Monoclinic Ru7Fe5B3 from first principles

The starting structure is that of Ir7Zn5B3 (Pmma), with Zn replaced by Fe, and Ir replaced by Ru.

VASP relaxed the atoms and the lattice in PBE, with PBE PAW potentials (B, Fe_pv, Ru_pv), a 520 eV cutoff, Gaussian smearing of 0.1 eV and 3×9×2 k-points along the computed cell's own vectors. The spins are collinear and spin–orbit coupling is left out, so no moment has an orbital part. An atom's moment is the part within a sphere round it, so the atoms' moments needn't add up to the cell's. In a test, such moments on V to Ni lay typically 0.2 to 0.4 μB from measured ordered moments. In a test, a search of spin orders like the one below ended with antiparallel spins for three in four known antiferromagnets, and with parallel ones for seven in eight ferromagnets.

Computing times, on virtual CPUs of a shared server
Method | k-points | Work | Runs | Total CPU time
PBE (VASP) | 3×9×2 | 1 cell of 30 atoms, relaxed | 11 | 25 h
A total includes any relaxation, mostly from another method's geometry, and further runs for band edges, spin states, other properties or references, whose cells and meshes can differ.

The relaxed crystal lies within 0.1 Å of the higher symmetry Pmma. In a test of crystals so near a higher symmetry, about one in twenty had stopped over 1 meV per atom short of its minimum. The PBE formation energy is against the pure elements, each relaxed by the same method, and has no fitted corrections. In a test on known compounds, such values lay typically 0.05 eV per atom from measured enthalpies, and over 0.18 in one case of ten. It doesn't show whether the crystal is stable against other compounds.

The crystal is monoclinic (P2/m). Its 30-atom cell in fractional coordinates:
a, b, c = 10.893, 2.838, 11.451 Å; α, β, γ = 90°, 89.93°, 90°
B 0.2503 0.5 0.9614
B 0.7497 0.5 0.0386
B 0.3824 0.5 0.4079
B 0.6176 0.5 0.5921
B 0.1178 0.5 0.4079
B 0.8822 0.5 0.5921
Fe 0.2495 0.5 0.1898
Fe 0.7505 0.5 0.8102
Fe 0.944 0.5 0.136
Fe 0.056 0.5 0.864
Fe 0.5574 0.5 0.1362
Fe 0.4426 0.5 0.8638
Fe 0.8712 0.5 0.3505
Fe 0.1288 0.5 0.6495
Fe 0.63 0.5 0.351
Fe 0.37 0.5 0.649
Ru 0.5 0 0.5
Ru 0 0 0.5
Ru 0.2493 0 0.8108
Ru 0.7507 0 0.1892
Ru 0.2503 0 0.4751
Ru 0.7497 0 0.5249
Ru 0.3787 0 0.0401
Ru 0.6213 0 0.9599
Ru 0.1222 0 0.04
Ru 0.8778 0 0.96
Ru 0.4265 0 0.2735
Ru 0.5735 0 0.7265
Ru 0.0745 0 0.2747
Ru 0.9255 0 0.7253

Spin moments in μB, in the same order of atoms:
PBE: 0.00 0.00 0.00 0.00 0.00 0.00 2.62 −2.62 2.53 −2.53 −2.43 2.43 −2.68 2.68 2.66 −2.66 0.00 0.00 0.01 −0.01 0.04 −0.04 0.05 −0.05 0.11 −0.11 −0.11 0.11 0.12 −0.12

Property | Method and value
Net spin moment of the 30-atom cell | PBE gives 0.00 μB
Formation energy | PBE gives −0.030 eV/atom
Volume | PBE gives 11.80 Å³ per atom

In PBE the state given has antiparallel spins that cancel, and no gap or one of under 0.1 eV. Its spins started with sizes of 3 μB on Fe. The crystal was first relaxed from a start with parallel spins, and two other patterns of signs were then tried at that geometry. The lower lay 11 meV per atom of Fe below the first state, so it was relaxed in its turn and is the one given. The first had parallel spins, with a net moment of 25.21 μB for this cell. An order that wasn't tried may lie lower. The relaxation kept the symmetry of the atoms and their starting spins. Any distortions of under 0.02 Å were then averaged out. The crystal started in the space group Pmma and ended in P2/m. That change may belong to this one state at 0 K, and need not be seen in a sample.